Relaxed structures: GaAl2Sb3

One point defect at a time was put into GaAl2Sb3: Al vacancy (site 2 of 2); Ga-on-Al antisite (site 2 of 2); Sb-on-Ga antisite. The perfect cell has 24 atoms. Its lattice was held, and the atoms relaxed.

A neutral Al vacancy (site 2 of 2) in GaAl2Sb3 (P3m1), 24-atom cell, relaxed in r2SCAN (VASP):
{"group": "P3m1", "cell": {"a": 8.725, "c": 10.679}, "sites": [["Al", "1c", "2/3", "1/3", 0.9989], ["Al", "3d", 0.1621, 0.3242, 0.0046], ["Al", "3d", 0.5017, 0.0033, 0.3361], ["Ga", "1b", "1/3", "2/3", 0.6696], ["Ga", "3d", 0.3318, 0.1659, 0.6595], ["Sb", "1a", 0, 0, 0.1051], ["Sb", "1b", "1/3", "2/3", 0.4172], ["Sb", "1c", "2/3", "1/3", 0.745], ["Sb", "3d", 0.0012, 0.5006, 0.0827], ["Sb", "3d", 0.1651, 0.3301, 0.7499], ["Sb", "3d", 0.312, 0.156, 0.4105]]}

A neutral Ga-on-Al antisite (site 2 of 2) in GaAl2Sb3 (P3m1), 24-atom cell, relaxed in r2SCAN (VASP):
{"group": "P3m1", "cell": {"a": 8.725, "c": 10.679}, "sites": [["Al", "1c", "2/3", "1/3", 0.999], ["Al", "3d", 0.0003, 0.5002, 0.3341], ["Al", "3d", 0.1665, 0.3331, 0.9999], ["Ga", "1a", 0, 0, 0.3343], ["Ga", "1b", "1/3", "2/3", 0.667], ["Ga", "3d", 0.3329, 0.1665, 0.6661], ["Sb", "1a", 0, 0, 0.0844], ["Sb", "1b", "1/3", "2/3", 0.4178], ["Sb", "1c", "2/3", "1/3", 0.7483], ["Sb", "3d", 0.1665, 0.333, 0.7493], ["Sb", "3d", 0.3324, 0.1662, 0.4171], ["Sb", "3d", 0.5, 0.0001, 0.0832]]}

A neutral Ga-on-Al antisite (site 2 of 2) in GaAl2Sb3 (P3m1), 24-atom cell, relaxed in PBE (VASP):
{"group": "P3m1", "cell": {"a": 8.808, "c": 10.778}, "sites": [["Al", "1c", "2/3", "1/3", 0.9996], ["Al", "3d", 0.0003, 0.5001, 0.3338], ["Al", "3d", 0.1666, 0.3332, 0.0001], ["Ga", "1a", 0, 0, 0.3341], ["Ga", "1b", "1/3", "2/3", 0.6668], ["Ga", "3d", 0.3331, 0.1665, 0.6663], ["Sb", "1a", 0, 0, 0.0837], ["Sb", "1b", "1/3", "2/3", 0.4169], ["Sb", "1c", "2/3", "1/3", 0.7494], ["Sb", "3d", 0.1666, 0.3331, 0.7498], ["Sb", "3d", 0.3332, 0.1666, 0.4167], ["Sb", "3d", 0.5, 0, 0.0832]]}

A neutral Sb-on-Ga antisite in GaAl2Sb3 (P3m1), 24-atom cell, relaxed in r2SCAN (VASP):
{"group": "P3m1", "cell": {"a": 8.725, "c": 10.679}, "sites": [["Al", "1b", "1/3", "2/3", 0.9938], ["Al", "1c", "2/3", "1/3", 0.3418], ["Al", "3d", 0.1697, 0.3393, 0.3292], ["Al", "3d", 0.3373, 0.1686, 0.0061], ["Ga", "3d", 0.0041, 0.5021, 0.6653], ["Sb", "1a", 0, 0, 0.3875], ["Sb", "1a", 0, 0, 0.6652], ["Sb", "1b", "1/3", "2/3", 0.7463], ["Sb", "1c", "2/3", "1/3", 0.0944], ["Sb", "3d", 0.0014, 0.5007, 0.4182], ["Sb", "3d", 0.1684, 0.3367, 0.0801], ["Sb", "3d", 0.3618, 0.1809, 0.7582]]}
